Relaxed structures: SiO2

The crystal structure of SiO2 at 8 GPa was changed from Ibam to P21/c, rutile, I-42d or anatase. The composition was held, and the atoms and the lattice relaxed at 8 GPa within each structure's symmetry.

SiO2 (Pnma), at 8 GPa, relaxed in PBE+D3(BJ) (VASP):
{"group": "Pnma", "cell": {"a": 4.511, "b": 3.46, "c": 7.39}, "sites": [["O", "4c", 0.028, 0.75, 0.9102], ["O", "4c", 0.0459, 0.75, 0.3372], ["Si", "4c", 0.0975, 0.25, 0.868]]}

SiO2 (P42/mnm), at 8 GPa, relaxed in PBE+D3(BJ) (VASP):
{"group": "P4_2/mnm", "cell": {"a": 4.158, "c": 2.671}, "sites": [["O", "4f", 0.195, 0.805, 0.5], ["Si", "2a", 0, 0, 0]]}

SiO2 (I-42d), at 8 GPa, relaxed in PBE+D3(BJ) (VASP):
{"group": "I-42d", "cell": {"a": 4.304, "c": 7.471}, "sites": [["O", "8d", 0.1803, 0.75, 0.125], ["Si", "4a", 0, 0, 0]]}

SiO2 (I41/amd), at 8 GPa, relaxed in PBE+D3(BJ) (VASP):
{"group": "I4_1/amd", "origin": 2, "cell": {"a": 3.475, "c": 8.346}, "sites": [["O", "8e", 0, 0.25, 0.0855], ["Si", "4a", 0, 0.25, 0.875]]}
